Trigonal Cs3SrPb2Cl9 from first principles

Cs3SrPb2Cl9 was modelled from CsPbBr3 (Pm-3m) by replacing Br by Cl, then replacing 33.3% of the Pb by Sr in an ordered pattern.

Method
Structure relaxed by r2SCAN in our DFT code. Also run on that structure: the hybrid PBE0 (VASP). Relaxed separately: PBEsol (our DFT code).

Computing times, on virtual CPUs of a shared Intel Xeon (Granite Rapids) server
Method | k-points | One run
r2SCAN (our DFT code) | 4×4×3 | 64 s on 1 CPU
r2SCAN (VASP) | 4×4×3 | not given
PBEsol (our DFT code) | 4×4×3 | 35 s on 1 CPU
r2SCAN+D3(BJ) (VASP) | 4×4×3 | not given
PBE0 (VASP) | 2×2×2 | not given
One run is the wall time to compute the 15-atom cell from scratch, at fixed geometry with those k-points, plus any analysis of its bands, orbitals and charges, which differs between methods.

A machine-learned potential finds that this structure, once disturbed, distorts and gains at least 6 meV per atom. Spin-orbit coupling is left out of the properties listed below, though the crystal holds Pb.

Structure
The crystal is trigonal (P-3m1). Its primitive cell in POSCAR format:
Cs3SrPb2Cl9
1.0
0 -5.6775 -5.6775
-5.6775 5.6775 0
5.6782 5.6782 -5.6782
Cl Cs Sr Pb
9 3 1 2
Direct
0.6654 0.8327 0.3335
0.0012 0.5006 0.9998
0.3333 0.1667 0.6667
0.4994 0.5006 0.9998
0.8333 0.1667 0.6667
0.1673 0.8327 0.3335
0.4994 0.9988 0.9998
0.8333 0.6667 0.6667
0.1673 0.3346 0.3335
0 0 0.995
0.3333 0.6667 0.6667
0.6667 0.3333 0.3384
0.3333 0.6667 0.1667
0.6667 0.3333 0.8339
0 0 0.4994

Properties
Method | Band gap (eV) | Formation energy (eV/atom) | Volume per atom (Å³) | Harmonic-mean electron mass (m_e)
r2SCAN | 3.82 | −2.052 | 36.61 | 0.522
PBE0 | 4.95 | n/a | n/a | n/a
PBEsol | 3.20 | −1.815 | 35.52 | 0.466

In r2SCAN the gap is direct in this ordered cell; the valence edge is mainly Cl p and Pb s; the conduction edge is mainly Pb p.

Stability
At 0 K, PBEsol finds it unstable, with imaginary vibration at the zone centre (down to 44i cm⁻¹).